Crystal record: ZrIn2 (Fddd)

This crystal was derived from ZrSn2 (Fddd) by replacing Sn by In.

Method
Structure relaxed by r2SCAN in our DFT code. Relaxed separately: the hybrid HSE06 (our DFT code).

Computing times, on virtual CPUs of a shared AMD EPYC server
Method | k-points | One run
r2SCAN (our DFT code) | 8×8×8 | 69 s on 1 CPU
SCAN (VASP) | 8×8×8 | not given
OFR2 (VASP) | 8×8×8 | not given
HSE06 (our DFT code) | 7×7×7 | 62 s on 6 CPUs
One run is the wall time to compute the 6-atom cell from scratch, at fixed geometry with those k-points, plus any analysis of its bands, orbitals and charges, which differs between methods.

A machine-learned potential finds that this structure, once disturbed, distorts and gains at least 57 meV per atom. The plasma energy is the unscreened one, from the bands' slopes on the Fermi surface, which was sampled on a fine grid of its own, and not on the k-mesh. It is not the plasmon's energy, which is shifted by transitions between bands. Among metals that have been measured, Drude fits to optical data mostly come within 10% of such values for simple and noble metals. They are up to about 40% lower for transition metals and their compounds, and lower still for strongly correlated ones. The mean over directions is a root mean square. The product ρλ of resistivity and mean free path follows from the Fermi surface alone, which was sampled on a fine grid of its own, and not on the k-mesh. It assumes one mean free path λ for all electrons, and gives neither ρ nor λ by itself. The smaller it is, the less resistivity a thin film's or wire's surfaces add. As a guide to real films it is rough: among metals that have been measured, fits to resistivity against thickness match it for some, and are larger for most, at times tenfold. The mean over directions is a harmonic one. HSE06 tends to make a metal's bands too wide and its moments too large, so a GGA is often nearer to measurement.

Structure
The crystal is orthorhombic (Fddd). Its primitive cell in fractional coordinates:
a, b, c = 6.871, 5.944, 5.415 Å; α, β, γ = 74.29°, 56.38°, 49.34°
Zr 0.75 0.75 0.75
Zr 0.5 0.5 0.5
In 0.0843 0.4157 0.0843
In 0.1657 0.8343 0.1657
In 0.4157 0.0843 0.4157
In 0.8343 0.1657 0.8343

Properties
Property | r2SCAN | HSE06
Formation energy (eV/atom) | −0.171 | −0.134
Volume per atom (Å³) | 23.05 | 23.01
Drude plasma energy (mean over directions), in eV | 3.77 | n/a
Resistivity times mean free path, ρλ (mean over directions), in 10⁻¹⁶ Ω m² | 14.1 | n/a

It has no band gap in r2SCAN, and the states at the Fermi level are mainly Zr d and In p. It has none in HSE06 either.

Experiment
A sample of this composition has been made, with a cell that fits I41/amd (Gyasi, 2023).

Stability
At 0 K, PBEsol in our DFT code finds a vibration that is very soft or unstable.